Relaxed structures from a DFT study of Cr on C's site in C (Fd-3m)

They can include metastable forms and reference structures, such as a clean host or a free molecule. Learned potentials proposed many of the starting structures, and made any amorphous part.

A periodic cell (C127Cr, charge +1, atomic moments summing to 0.9 μB), relaxed in r2SCAN:
128
Lattice="7.1195 -7.1195 0 7.1195 0 7.1195 0 -7.1195 7.1195" pbc="T T T"
C 4.87 -3.981 1.335
C 3.137 -2.243 1.333
C 1.481 -0.549 1.431
C 6.535 -5.639 1.471
C 7.57 -8.469 2.234
C 3.993 -4.892 2.225
C 2.226 -3.12 2.223
C 5.749 -6.666 2.252
C 6.676 -7.56 3.118
C 4.871 -5.782 3.134
C 8.457 -5.786 3.12
C 3.112 -4.004 3.114
C 6.674 -3.986 3.131
C 1.337 -2.235 3.122
C 4.896 -2.224 3.112
C 3.136 -0.447 3.128
C 7.564 -10.235 4.002
C 5.786 -8.455 4.003
C 9.345 -8.455 4.006
C 4.003 -6.677 4.004
C 7.565 -6.674 4.006
C 2.225 -4.895 4
C 5.782 -4.894 4.009
C 4.004 -3.115 4.002
C 6.677 -9.343 4.893
C 4.9 -7.564 4.892
C 8.456 -7.565 4.894
C 3.136 -5.784 4.877
C 6.676 -5.784 4.894
C 10.234 -5.785 4.893
C 1.337 -3.995 4.883
C 4.896 -4.006 4.893
C 8.456 -4.006 4.893
C 3.112 -2.226 4.891
C 6.674 -2.244 4.874
C 4.871 -0.448 4.871
C 7.57 -12 5.771
C 5.785 -10.232 5.781
C 9.345 -10.23 5.782
C 4.012 -8.457 5.779
C 7.565 -8.454 5.783
C 11.113 -8.458 5.78
C 2.261 -6.674 5.756
C 5.788 -6.676 5.782
C 9.342 -6.674 5.782
C 4.013 -4.894 5.782
C 7.565 -4.896 5.783
C 5.781 -3.123 5.78
C 6.534 -0.591 6.534
C 1.481 -5.68 6.574
C 6.675 -11.115 6.676
C 4.899 -9.344 6.672
C 8.456 -9.342 6.672
C 3.135 -7.567 6.671
C 6.678 -7.564 6.672
C 10.229 -7.566 6.671
C 4.903 -5.785 6.672
C 8.455 -5.785 6.672
C 12.001 -5.785 6.675
C 3.137 -3.988 6.672
C 6.676 -4.008 6.671
C 10.234 -4.006 6.672
C 4.87 -2.249 6.67
C 8.459 -2.235 6.673
Cr 7.506 -13.794 7.562
C 5.747 -11.979 7.571
C 9.381 -11.986 7.561
C 4.003 -10.233 7.561
C 7.565 -10.229 7.563
C 11.122 -10.236 7.564
C 2.262 -8.483 7.564
C 5.788 -8.454 7.561
C 9.342 -8.454 7.563
C 12.867 -8.49 7.553
C 4.016 -6.675 7.562
C 7.565 -6.675 7.562
C 11.114 -6.675 7.562
C 5.788 -4.896 7.563
C 9.342 -4.896 7.561
C 7.565 -3.12 7.561
C 12.001 -7.564 8.45
C 6.675 -2.235 8.448
C 8.458 -11.114 8.451
C 6.676 -9.341 8.453
C 10.234 -9.344 8.452
C 4.903 -7.565 8.453
C 8.455 -7.564 8.452
C 3.135 -5.783 8.453
C 6.678 -5.785 8.452
C 10.229 -5.784 8.453
C 4.9 -4.006 8.452
C 8.456 -4.008 8.452
C 11.132 -12.012 9.345
C 5.781 -10.226 9.344
C 9.345 -10.231 9.344
C 12.905 -10.237 9.343
C 4.013 -8.456 9.343
C 7.565 -8.453 9.342
C 11.12 -8.456 9.343
C 5.788 -6.674 9.342
C 9.342 -6.676 9.342
C 7.565 -4.896 9.342
C 9.38 -13.795 9.368
C 7.563 -11.988 9.366
C 10.237 -11.124 10.232
C 8.456 -9.343 10.232
C 12.017 -9.344 10.231
C 6.676 -7.565 10.23
C 10.234 -7.564 10.231
C 4.9 -5.785 10.233
C 8.456 -5.785 10.23
C 6.677 -4.006 10.232
C 11.123 -13.792 11.121
C 9.345 -12.014 11.124
C 12.905 -12.014 11.122
C 7.565 -10.235 11.122
C 11.125 -10.234 11.122
C 5.781 -8.456 11.115
C 9.345 -8.456 11.12
C 7.565 -6.676 11.119
C 12.016 -11.125 12.012
C 10.237 -9.345 12.012
C 8.457 -7.563 12.004
C 6.676 -5.79 12.006
C 12.868 -13.803 12.872
C 11.12 -12.013 12.9
C 9.345 -10.238 12.9
C 7.563 -8.481 12.878

A periodic cell (C127Cr, charge +1, net moment 1 μB), relaxed in HSE06:
128
Lattice="7.1195 -7.1195 0 7.1195 0 7.1195 0 -7.1195 7.1195" pbc="T T T"
C 4.871 -3.982 1.335
C 3.136 -2.241 1.332
C 1.486 -0.547 1.433
C 6.526 -5.635 1.48
C 7.568 -8.468 2.236
C 3.993 -4.892 2.226
C 2.226 -3.118 2.223
C 5.746 -6.666 2.257
C 6.676 -7.559 3.12
C 4.871 -5.783 3.135
C 8.458 -5.786 3.12
C 3.113 -4.004 3.114
C 6.673 -3.986 3.132
C 1.338 -2.235 3.122
C 4.896 -2.224 3.112
C 3.136 -0.445 3.128
C 7.564 -10.235 4.002
C 5.786 -8.455 4.003
C 9.345 -8.455 4.005
C 4.003 -6.676 4.005
C 7.565 -6.674 4.006
C 2.226 -4.895 4
C 5.781 -4.893 4.01
C 4.003 -3.115 4.003
C 6.678 -9.344 4.893
C 4.9 -7.565 4.892
C 8.456 -7.565 4.894
C 3.136 -5.785 4.876
C 6.677 -5.784 4.895
C 10.234 -5.785 4.893
C 1.338 -3.995 4.883
C 4.896 -4.006 4.893
C 8.457 -4.006 4.893
C 3.113 -2.226 4.891
C 6.673 -2.245 4.873
C 4.871 -0.447 4.87
C 7.568 -12.001 5.769
C 5.785 -10.233 5.782
C 9.346 -10.231 5.782
C 4.013 -8.457 5.78
C 7.565 -8.454 5.782
C 11.113 -8.458 5.779
C 2.263 -6.674 5.756
C 5.788 -6.675 5.783
C 9.341 -6.674 5.782
C 4.013 -4.894 5.781
C 7.565 -4.895 5.782
C 5.781 -3.122 5.78
C 6.526 -0.595 6.524
C 1.486 -5.683 6.572
C 6.675 -11.117 6.677
C 4.9 -9.344 6.672
C 8.456 -9.343 6.672
C 3.136 -7.567 6.669
C 6.678 -7.565 6.672
C 10.229 -7.566 6.671
C 4.903 -5.784 6.672
C 8.455 -5.785 6.672
C 12 -5.786 6.673
C 3.136 -3.989 6.673
C 6.677 -4.007 6.671
C 10.234 -4.006 6.673
C 4.871 -2.248 6.67
C 8.459 -2.234 6.673
Cr 7.495 -13.794 7.562
C 5.746 -11.979 7.57
C 9.382 -11.988 7.562
C 4.003 -10.233 7.561
C 7.565 -10.231 7.563
C 11.123 -10.237 7.563
C 2.263 -8.481 7.562
C 5.788 -8.454 7.562
C 9.342 -8.455 7.563
C 12.865 -8.49 7.554
C 4.016 -6.675 7.562
C 7.565 -6.675 7.562
C 11.114 -6.675 7.562
C 5.788 -4.895 7.563
C 9.341 -4.895 7.562
C 7.565 -3.119 7.561
C 6.675 -2.233 8.447
C 8.459 -11.115 8.451
C 6.677 -9.342 8.453
C 10.234 -9.344 8.452
C 4.903 -7.565 8.453
C 8.455 -7.565 8.452
C 12 -7.564 8.451
C 3.136 -5.782 8.455
C 6.678 -5.785 8.452
C 10.229 -5.784 8.453
C 4.9 -4.005 8.452
C 8.456 -4.007 8.452
C 11.132 -12.012 9.344
C 5.781 -10.227 9.344
C 9.346 -10.232 9.343
C 12.905 -10.236 9.342
C 4.013 -8.456 9.343
C 7.565 -8.454 9.342
C 11.12 -8.456 9.343
C 5.788 -6.674 9.342
C 9.341 -6.675 9.342
C 7.565 -4.895 9.342
C 9.383 -13.795 9.368
C 7.565 -11.987 9.369
C 10.238 -11.124 10.232
C 8.457 -9.344 10.231
C 12.017 -9.344 10.231
C 6.677 -7.566 10.23
C 10.234 -7.564 10.232
C 4.9 -5.785 10.232
C 8.456 -5.785 10.231
C 6.677 -4.005 10.232
C 11.122 -13.793 11.12
C 9.346 -12.013 11.124
C 12.905 -12.014 11.121
C 7.567 -10.235 11.122
C 11.125 -10.234 11.122
C 5.781 -8.457 11.115
C 9.346 -8.456 11.12
C 7.565 -6.676 11.119
C 12.017 -11.125 12.012
C 10.238 -9.345 12.012
C 8.459 -7.563 12.004
C 6.676 -5.79 12.005
C 12.865 -13.803 12.867
C 11.12 -12.013 12.901
C 9.346 -10.237 12.901
C 7.565 -8.482 12.875

A periodic cell (C127Cr, net moment 2 μB), relaxed in HSE06:
128
Lattice="7.1195 -7.1195 0 7.1195 0 7.1195 0 -7.1195 7.1195" pbc="T T T"
C 4.875 -3.984 1.33
C 3.134 -2.243 1.331
C 6.537 -5.641 1.476
C 1.469 -0.573 1.46
C 3.998 -4.893 2.225
C 2.226 -3.121 2.225
C 7.58 -8.484 2.252
C 5.754 -6.662 2.255
C 6.679 -7.563 3.12
C 4.875 -5.787 3.134
C 8.456 -5.787 3.119
C 3.115 -4.006 3.112
C 6.677 -3.984 3.133
C 1.333 -2.244 3.131
C 4.896 -2.223 3.111
C 3.135 -0.443 3.13
C 7.567 -10.235 4.002
C 5.785 -8.454 4.004
C 9.346 -8.457 4.008
C 4.003 -6.673 4.003
C 7.565 -6.674 4.007
C 2.226 -4.893 3.997
C 5.782 -4.893 4.009
C 4.004 -3.115 4.003
C 6.677 -9.344 4.893
C 4.897 -7.565 4.893
C 8.456 -7.565 4.895
C 3.135 -5.787 4.874
C 6.675 -5.785 4.895
C 10.235 -5.785 4.893
C 1.333 -3.986 4.874
C 4.896 -4.007 4.894
C 8.456 -4.006 4.893
C 3.115 -2.224 4.893
C 6.677 -2.246 4.872
C 4.875 -0.443 4.871
C 7.58 -11.985 5.752
C 5.785 -10.233 5.783
C 9.346 -10.229 5.78
C 4.007 -8.454 5.783
C 7.564 -8.454 5.783
C 11.117 -8.457 5.78
C 2.254 -6.662 5.754
C 5.785 -6.675 5.784
C 9.343 -6.674 5.783
C 4.01 -4.893 5.781
C 7.565 -4.896 5.783
C 5.781 -3.123 5.78
C 1.469 -5.657 6.545
C 6.537 -0.59 6.529
C 6.679 -11.117 6.673
C 4.897 -9.344 6.672
C 8.456 -9.342 6.672
C 3.124 -7.564 6.673
C 6.676 -7.565 6.673
C 10.233 -7.565 6.671
C 4.899 -5.785 6.672
C 8.456 -5.785 6.673
C 12.009 -5.787 6.674
C 3.134 -3.987 6.675
C 6.676 -4.008 6.671
C 10.235 -4.006 6.673
C 4.876 -2.246 6.675
C 8.455 -2.232 6.674
Cr 7.533 -13.794 7.562
C 5.754 -11.982 7.573
C 9.373 -11.987 7.551
C 4.004 -10.234 7.564
C 7.564 -10.23 7.563
C 11.123 -10.235 7.561
C 2.254 -8.482 7.574
C 5.785 -8.454 7.562
C 9.344 -8.454 7.562
C 12.873 -8.487 7.551
C 4.008 -6.675 7.562
C 7.564 -6.675 7.562
C 11.12 -6.675 7.562
C 5.785 -4.896 7.562
C 9.344 -4.896 7.562
C 7.564 -3.119 7.562
C 8.455 -11.118 8.45
C 6.676 -9.342 8.453
C 10.235 -9.344 8.452
C 4.899 -7.564 8.452
C 8.456 -7.565 8.452
C 12.009 -7.563 8.451
C 3.124 -5.786 8.451
C 6.676 -5.785 8.452
C 10.233 -5.785 8.453
C 4.897 -4.006 8.452
C 8.456 -4.008 8.453
C 6.679 -2.233 8.451
C 11.126 -12.015 9.342
C 5.781 -10.227 9.344
C 9.344 -10.233 9.342
C 12.904 -10.236 9.341
C 4.01 -8.456 9.343
C 7.565 -8.454 9.341
C 11.123 -8.454 9.342
C 5.786 -6.674 9.341
C 9.343 -6.675 9.341
C 7.564 -4.896 9.341
C 9.374 -13.807 9.37
C 7.556 -11.984 9.372
C 10.235 -11.125 10.232
C 8.456 -9.344 10.231
C 12.017 -9.344 10.232
C 6.676 -7.565 10.229
C 10.235 -7.564 10.231
C 4.897 -5.785 10.231
C 8.457 -5.785 10.229
C 6.676 -4.005 10.231
C 11.123 -13.796 11.121
C 9.344 -12.015 11.124
C 12.905 -12.015 11.12
C 7.564 -10.235 11.122
C 11.124 -10.235 11.122
C 5.782 -8.457 11.115
C 9.344 -8.454 11.12
C 7.565 -6.675 11.118
C 12.017 -11.125 12.012
C 10.236 -9.344 12.012
C 8.456 -7.563 12.005
C 6.678 -5.786 12.004
C 12.873 -13.807 12.869
C 11.123 -12.015 12.902
C 9.344 -10.236 12.902
C 7.556 -8.485 12.872

A periodic cell (C127Cr, charge -1, net moment 1 μB), relaxed in HSE06:
128
Lattice="7.1195 -7.1195 0 7.1195 0 7.1195 0 -7.1195 7.1195" pbc="T T T"
C 4.873 -3.984 1.327
C 3.138 -2.243 1.328
C 6.535 -5.648 1.469
C 1.474 -0.572 1.46
C 7.583 -8.478 2.245
C 3.996 -4.892 2.225
C 2.226 -3.119 2.224
C 5.749 -6.658 2.252
C 6.677 -7.562 3.113
C 4.874 -5.791 3.132
C 8.456 -5.789 3.113
C 3.113 -4.005 3.112
C 6.681 -3.988 3.13
C 1.33 -2.241 3.128
C 4.899 -2.224 3.112
C 3.137 -0.44 3.13
C 7.568 -10.234 4.003
C 5.786 -8.453 4.002
C 9.345 -8.456 4.006
C 4.004 -6.67 4.003
C 7.564 -6.675 4
C 2.227 -4.894 3.999
C 5.782 -4.894 4.007
C 4.004 -3.115 4.002
C 6.676 -9.345 4.892
C 4.897 -7.564 4.891
C 8.455 -7.565 4.892
C 3.137 -5.79 4.875
C 6.677 -5.785 4.892
C 10.234 -5.785 4.891
C 1.33 -3.989 4.876
C 4.899 -4.006 4.893
C 8.456 -4.006 4.892
C 3.113 -2.225 4.893
C 6.68 -2.243 4.875
C 4.873 -0.439 4.873
C 7.583 -11.991 5.76
C 5.786 -10.233 5.784
C 9.345 -10.231 5.78
C 4.008 -8.453 5.783
C 7.564 -8.455 5.782
C 11.115 -8.458 5.779
C 2.259 -6.657 5.755
C 5.786 -6.674 5.782
C 9.343 -6.675 5.782
C 4.012 -4.892 5.779
C 7.564 -4.895 5.783
C 5.782 -3.12 5.781
C 1.474 -5.658 6.545
C 6.535 -0.583 6.536
C 6.676 -11.122 6.676
C 4.897 -9.345 6.673
C 8.456 -9.344 6.672
C 3.125 -7.564 6.674
C 6.677 -7.565 6.671
C 10.232 -7.566 6.672
C 4.9 -5.784 6.672
C 8.455 -5.785 6.671
C 12.007 -5.786 6.674
C 3.137 -3.987 6.677
C 6.676 -4.005 6.672
C 10.235 -4.004 6.672
C 4.873 -2.246 6.678
C 8.457 -2.227 6.676
C 9.378 -11.986 7.544
C 12.868 -8.487 7.544
Cr 7.544 -13.794 7.562
C 5.748 -11.982 7.58
C 4.003 -10.234 7.567
C 7.564 -10.235 7.562
C 11.123 -10.236 7.557
C 2.259 -8.483 7.58
C 5.787 -8.455 7.562
C 9.342 -8.455 7.563
C 4.01 -6.675 7.562
C 7.564 -6.675 7.562
C 11.119 -6.675 7.562
C 5.786 -4.895 7.563
C 9.342 -4.895 7.562
C 7.564 -3.114 7.562
C 8.456 -11.123 8.448
C 6.677 -2.227 8.449
C 6.676 -9.344 8.453
C 10.235 -9.346 8.452
C 4.9 -7.566 8.452
C 8.455 -7.565 8.453
C 12.007 -7.564 8.45
C 3.125 -5.786 8.451
C 6.676 -5.785 8.453
C 10.232 -5.784 8.453
C 4.897 -4.004 8.452
C 8.456 -4.005 8.452
C 11.128 -12.016 9.341
C 5.782 -10.23 9.344
C 9.343 -10.234 9.341
C 12.906 -10.236 9.341
C 4.012 -8.457 9.345
C 7.564 -8.454 9.342
C 11.12 -8.454 9.341
C 5.786 -6.675 9.342
C 9.342 -6.674 9.342
C 7.564 -4.895 9.342
C 9.378 -13.812 9.369
C 7.552 -11.992 9.364
C 10.236 -11.125 10.23
C 8.455 -9.344 10.232
C 12.016 -9.344 10.23
C 6.676 -7.565 10.232
C 10.234 -7.564 10.233
C 4.897 -5.785 10.233
C 8.455 -5.785 10.232
C 6.677 -4.005 10.233
C 11.123 -13.799 11.121
C 9.343 -12.016 11.121
C 12.905 -12.016 11.123
C 7.561 -10.235 11.122
C 11.124 -10.234 11.122
C 5.782 -8.456 11.118
C 9.343 -8.454 11.122
C 7.564 -6.675 11.124
C 12.016 -11.125 12.013
C 10.236 -9.344 12.014
C 8.456 -7.561 12.012
C 6.678 -5.788 12.012
C 12.869 -13.811 12.872
C 11.12 -12.016 12.903
C 9.342 -10.235 12.903
C 7.552 -8.478 12.88

A periodic cell (C127Cr, charge -2), relaxed in HSE06:
128
Lattice="7.1195 -7.1195 0 7.1195 0 7.1195 0 -7.1195 7.1195" pbc="T T T"
C 4.877 -3.985 1.324
C 3.136 -2.244 1.324
C 6.545 -5.659 1.46
C 1.469 -0.581 1.47
C 5.755 -6.655 2.249
C 4.001 -4.893 2.224
C 2.227 -3.12 2.225
C 7.587 -8.485 2.254
C 6.678 -7.563 3.111
C 4.877 -5.794 3.132
C 8.453 -5.788 3.112
C 3.115 -4.007 3.11
C 6.685 -3.986 3.132
C 1.328 -2.245 3.132
C 4.898 -2.223 3.111
C 3.136 -0.437 3.133
C 7.569 -10.234 4.003
C 5.786 -8.452 4.003
C 9.345 -8.457 4.008
C 4.004 -6.67 4.002
C 7.563 -6.675 3.999
C 2.227 -4.892 3.998
C 5.782 -4.893 4.006
C 4.005 -3.115 4.003
C 6.674 -9.345 4.893
C 4.896 -7.565 4.893
C 8.456 -7.564 4.893
C 3.136 -5.793 4.873
C 6.676 -5.785 4.892
C 10.235 -5.785 4.892
C 1.327 -3.985 4.872
C 4.898 -4.007 4.894
C 8.456 -4.005 4.892
C 3.115 -2.223 4.894
C 6.684 -2.244 4.873
C 4.877 -0.436 4.873
C 7.587 -11.984 5.752
C 5.785 -10.234 5.786
C 9.345 -10.23 5.779
C 4.003 -8.452 5.785
C 7.564 -8.455 5.782
C 11.12 -8.457 5.78
C 2.252 -6.653 5.753
C 5.785 -6.674 5.782
C 9.344 -6.675 5.783
C 4.009 -4.893 5.78
C 7.563 -4.895 5.783
C 5.782 -3.119 5.781
C 1.469 -5.649 6.535
C 6.545 -0.572 6.545
C 6.678 -11.126 6.674
C 4.895 -9.344 6.672
C 8.456 -9.345 6.673
C 3.114 -7.562 6.675
C 6.675 -7.565 6.672
C 10.236 -7.565 6.673
C 4.895 -5.785 6.672
C 8.456 -5.784 6.672
C 12.016 -5.788 6.674
C 3.135 -3.985 6.68
C 6.675 -4.004 6.673
C 10.235 -4.005 6.672
C 4.877 -2.245 6.681
C 8.453 -2.223 6.676
C 9.37 -11.986 7.54
C 12.876 -8.481 7.543
Cr 7.573 -13.794 7.562
C 5.756 -11.989 7.581
C 4.004 -10.235 7.567
C 7.563 -10.238 7.562
C 11.124 -10.234 7.557
C 2.251 -8.483 7.584
C 5.785 -8.455 7.563
C 9.343 -8.454 7.562
C 4 -6.674 7.562
C 7.564 -6.675 7.562
C 11.127 -6.674 7.562
C 5.784 -4.895 7.562
C 9.344 -4.895 7.563
C 7.564 -3.112 7.562
C 8.453 -11.126 8.449
C 12.016 -7.562 8.45
C 3.113 -5.788 8.449
C 6.679 -2.224 8.45
C 6.676 -9.346 8.452
C 10.235 -9.345 8.452
C 4.895 -7.565 8.451
C 8.456 -7.565 8.453
C 6.675 -5.785 8.452
C 10.236 -5.785 8.452
C 4.895 -4.005 8.453
C 8.455 -4.005 8.452
C 11.122 -12.018 9.338
C 5.782 -10.231 9.344
C 9.341 -10.235 9.339
C 12.906 -10.235 9.339
C 4.009 -8.456 9.345
C 7.563 -8.455 9.342
C 11.123 -8.452 9.339
C 5.784 -6.675 9.342
C 9.343 -6.674 9.342
C 7.564 -4.895 9.342
C 9.371 -13.817 9.372
C 7.545 -11.989 9.368
C 10.234 -11.126 10.23
C 8.456 -9.345 10.232
C 12.016 -9.343 10.23
C 6.676 -7.564 10.232
C 10.235 -7.565 10.232
C 4.895 -5.784 10.232
C 8.455 -5.785 10.232
C 6.675 -4.005 10.232
C 11.124 -13.799 11.122
C 9.341 -12.017 11.121
C 12.906 -12.017 11.121
C 7.56 -10.234 11.122
C 11.123 -10.234 11.122
C 5.782 -8.456 11.118
C 9.341 -8.452 11.122
C 7.564 -6.675 11.125
C 12.016 -11.126 12.013
C 10.233 -9.343 12.014
C 8.454 -7.561 12.013
C 6.679 -5.787 12.013
C 12.875 -13.814 12.874
C 11.123 -12.017 12.905
C 9.34 -10.234 12.904
C 7.545 -8.48 12.876

A periodic cell (C127Cr, charge +2), relaxed in HSE06:
128
Lattice="7.1195 -7.1195 0 7.1195 0 7.1195 0 -7.1195 7.1195" pbc="T T T"
C 6.684 -5.785 1.333
C 4.904 -4.013 1.331
C 3.134 -2.243 1.358
C 1.442 -0.55 1.561
C 5.798 -6.692 2.212
C 4.012 -4.901 2.218
C 2.225 -3.125 2.232
C 7.56 -8.49 2.279
C 6.674 -7.569 3.129
C 4.905 -5.788 3.106
C 8.46 -5.783 3.129
C 3.125 -4.009 3.11
C 6.678 -4.013 3.106
C 1.338 -2.249 3.142
C 4.9 -2.234 3.109
C 3.14 -0.45 3.142
C 7.562 -10.233 4.006
C 5.781 -8.456 4.01
C 9.346 -8.458 4.016
C 4.011 -6.677 3.998
C 7.565 -6.675 4.011
C 2.225 -4.887 3.994
C 5.79 -4.901 3.997
C 4.008 -3.118 4.001
C 6.674 -9.341 4.897
C 4.896 -7.562 4.896
C 8.456 -7.565 4.9
C 3.134 -5.761 4.876
C 6.677 -5.786 4.895
C 10.232 -5.782 4.898
C 1.338 -3.977 4.869
C 4.9 -4.01 4.885
C 8.454 -4.006 4.896
C 3.116 -2.226 4.893
C 6.652 -2.247 4.872
C 4.867 -0.45 4.867
C 7.56 -11.959 5.748
C 5.78 -10.229 5.783
C 9.346 -10.223 5.78
C 4.009 -8.457 5.782
C 7.563 -8.452 5.787
C 11.112 -8.458 5.78
C 2.249 -6.669 5.76
C 5.786 -6.675 5.785
C 9.341 -6.673 5.787
C 4.015 -4.888 5.782
C 7.564 -4.897 5.785
C 5.777 -3.127 5.782
C 1.444 -5.557 6.569
C 6.444 -0.567 6.553
C 6.674 -11.109 6.67
C 4.896 -9.343 6.676
C 8.456 -9.339 6.674
C 3.139 -7.559 6.679
C 6.676 -7.563 6.675
C 10.23 -7.565 6.674
C 4.902 -5.782 6.673
C 8.455 -5.785 6.676
C 12.003 -5.783 6.67
C 3.14 -3.978 6.668
C 6.673 -4.011 6.673
C 10.234 -4.005 6.676
C 4.867 -2.252 6.669
C 8.45 -2.25 6.68
Cr 0.767 -7.008 7.227
C 5.798 -12.026 7.546
C 9.38 -11.961 7.573
C 4.01 -10.24 7.562
C 7.565 -10.227 7.563
C 11.121 -10.233 7.569
C 2.247 -8.478 7.569
C 5.786 -8.454 7.564
C 9.341 -8.452 7.565
C 12.851 -8.493 7.572
C 4.015 -6.669 7.569
C 7.564 -6.674 7.564
C 11.118 -6.676 7.563
C 5.784 -4.895 7.566
C 9.344 -4.897 7.564
C 7.559 -3.126 7.57
C 8.46 -11.11 8.456
C 6.677 -9.343 8.453
C 10.232 -9.341 8.456
C 4.902 -7.566 8.456
C 8.455 -7.563 8.454
C 12.002 -7.568 8.456
C 3.127 -5.783 8.456
C 6.676 -5.785 8.453
C 10.235 -5.786 8.453
C 4.896 -4.005 8.455
C 8.457 -4.011 8.457
C 6.675 -2.236 8.457
C 7.581 -12.026 9.332
C 11.126 -12.01 9.348
C 5.79 -10.241 9.337
C 9.344 -10.228 9.348
C 12.9 -10.237 9.348
C 7.564 -8.454 9.342
C 11.118 -8.455 9.348
C 5.784 -6.672 9.343
C 9.344 -6.674 9.342
C 7.562 -4.895 9.343
C 9.38 -13.786 9.397
C 4.015 -8.456 9.351
C 10.234 -11.122 10.237
C 8.454 -9.343 10.233
C 12.013 -9.343 10.236
C 6.673 -7.565 10.227
C 10.234 -7.562 10.233
C 4.896 -5.784 10.234
C 8.457 -5.782 10.227
C 6.675 -4.005 10.234
C 11.121 -13.79 11.125
C 9.344 -12.01 11.13
C 12.9 -12.01 11.121
C 7.566 -10.241 11.117
C 11.123 -10.233 11.125
C 5.777 -8.456 11.111
C 9.346 -8.457 11.119
C 7.559 -6.669 11.112
C 12.013 -11.122 12.015
C 10.234 -9.343 12.015
C 8.45 -7.558 11.988
C 6.675 -5.782 12.002
C 12.851 -13.787 12.866
C 11.118 -12.01 12.903
C 9.346 -10.239 12.902
C 7.557 -8.48 12.878

A periodic cell (C127Cr, charge +2, net moment 2 μB), relaxed in HSE06:
128
Lattice="7.1195 -7.1195 0 7.1195 0 7.1195 0 -7.1195 7.1195" pbc="T T T"
C 4.876 -3.976 1.341
C 3.133 -2.241 1.339
C 1.459 -0.574 1.45
C 6.548 -5.618 1.48
C 4.005 -4.887 2.231
C 2.233 -3.119 2.231
C 7.579 -8.486 2.256
C 5.768 -6.667 2.253
C 6.68 -7.562 3.127
C 4.88 -5.778 3.135
C 8.456 -5.779 3.128
C 3.115 -4.002 3.119
C 6.674 -3.976 3.14
C 1.335 -2.241 3.135
C 4.894 -2.218 3.118
C 3.13 -0.442 3.133
C 7.572 -10.23 4.008
C 5.79 -8.451 4.01
C 9.351 -8.452 4.012
C 4.01 -6.67 4.009
C 7.571 -6.671 4.012
C 2.232 -4.888 4.003
C 5.788 -4.889 4.016
C 4.011 -3.111 4.008
C 6.677 -9.337 4.898
C 4.897 -7.56 4.898
C 8.456 -7.56 4.9
C 3.13 -5.779 4.884
C 6.675 -5.781 4.901
C 10.236 -5.782 4.899
C 1.336 -3.98 4.881
C 4.895 -4.003 4.899
C 8.457 -4.005 4.899
C 3.115 -2.219 4.897
C 6.673 -2.246 4.877
C 4.881 -0.444 4.883
C 7.58 -11.973 5.759
C 5.79 -10.223 5.786
C 9.353 -10.221 5.786
C 4.013 -8.45 5.787
C 11.124 -8.454 5.786
C 7.571 -8.447 5.789
C 2.252 -6.668 5.768
C 5.792 -6.671 5.789
C 9.352 -6.671 5.789
C 4.015 -4.89 5.787
C 7.572 -4.894 5.789
C 5.787 -3.123 5.786
C 6.55 -0.607 6.541
C 1.464 -5.645 6.562
C 6.677 -11.101 6.677
C 4.896 -9.338 6.678
C 8.457 -9.334 6.678
C 3.125 -7.562 6.679
C 6.675 -7.559 6.678
C 10.235 -7.56 6.678
C 4.897 -5.781 6.678
C 8.456 -5.782 6.678
C 12.009 -5.78 6.682
C 3.134 -3.98 6.677
C 6.675 -4.008 6.678
C 10.236 -4.004 6.678
C 4.876 -2.246 6.676
C 8.46 -2.24 6.677
Cr 7.518 -13.785 7.564
C 5.759 -11.968 7.573
C 9.379 -11.977 7.564
C 4.009 -10.228 7.568
C 7.572 -10.219 7.569
C 11.129 -10.233 7.568
C 2.258 -8.483 7.572
C 12.879 -8.493 7.564
C 5.792 -8.447 7.568
C 9.352 -8.448 7.569
C 4.014 -6.671 7.568
C 7.572 -6.671 7.568
C 11.128 -6.671 7.569
C 5.791 -4.894 7.569
C 9.352 -4.893 7.568
C 7.572 -3.122 7.568
C 8.459 -11.103 8.459
C 6.675 -9.333 8.459
C 10.236 -9.338 8.458
C 4.897 -7.56 8.459
C 8.456 -7.559 8.458
C 12.009 -7.562 8.455
C 3.125 -5.779 8.457
C 6.675 -5.782 8.458
C 10.234 -5.781 8.459
C 4.896 -4.004 8.458
C 8.457 -4.008 8.458
C 6.676 -2.24 8.46
C 11.132 -12.011 9.35
C 9.352 -10.224 9.35
C 4.014 -8.451 9.349
C 11.129 -8.452 9.349
C 7.572 -8.447 9.348
C 5.792 -6.671 9.347
C 9.352 -6.671 9.348
C 7.572 -4.894 9.348
C 9.37 -13.792 9.367
C 7.569 -11.97 9.381
C 5.787 -10.218 9.351
C 12.909 -10.238 9.35
C 10.237 -11.119 10.238
C 8.457 -9.337 10.238
C 12.016 -9.341 10.238
C 6.675 -7.561 10.236
C 10.236 -7.56 10.237
C 4.897 -5.782 10.238
C 8.457 -5.781 10.236
C 6.676 -4.004 10.238
C 11.13 -13.79 11.128
C 9.352 -12.01 11.13
C 12.91 -12.01 11.127
C 7.572 -10.23 11.128
C 11.131 -10.231 11.128
C 5.788 -8.453 11.121
C 9.352 -8.451 11.126
C 7.572 -6.671 11.124
C 12.017 -11.12 12.018
C 10.237 -9.341 12.017
C 8.456 -7.562 12.009
C 6.682 -5.78 12.01
C 12.889 -13.793 12.885
C 11.129 -12.009 12.906
C 9.353 -10.237 12.905
C 7.57 -8.492 12.875
